Relaxed structures: Y2Zr2N3

The amount of Er in Y2Zr2N3 was varied, by putting it in place of one Y atom in cells of 35, 21 and 14 atoms. In each cell the atoms and the lattice relaxed.

Y2Zr2N3 (C2/m), relaxed in HSE06:
{"group": "C2/m", "cell": {"a": 11.437, "b": 3.385, "c": 5.733, "beta": 105.18}, "sites": [["N", "2a", 0, 0, 0], ["N", "4i", 0.2491, 0.5, 0.2588], ["Y", "4i", 0.1205, 0.5, 0.8564], ["Zr", "4i", 0.1408, 0, 0.3514]]}

Er substituting for Y in Y2Zr2N3 (C2/m), 16.7% Er, spin-polarized, relaxed in PBEsol:
21
Lattice="1.4433 -3.3671 -5.5288 -4.2103 1.6827 -5.5473 5.6559 5.0524 0.0185" pbc="T T T"
Y 1.321 1.68 -10.294
N -0.331 -0.004 -9.632
Zr -1.685 -1.68 -9.126
Zr 0.37 -0.001 -7.486
Zr 0.366 3.365 -7.479
N -0.987 -1.687 -6.975
N -0.983 1.683 -6.968
Y -2.643 0 -6.313
Y 3.009 1.685 -6.292
N 1.44 0.004 -5.523
N 1.44 3.365 -5.526
Y -0.123 -1.68 -4.766
Er -0.116 1.684 -4.769
N 3.878 1.683 -4.085
N 3.876 5.054 -4.082
Zr 2.51 0.006 -3.572
Zr 2.514 3.364 -3.574
Zr 4.584 5.054 -1.943
N 3.224 3.37 -1.426
Y 1.569 1.683 -0.762
N 0 0 0
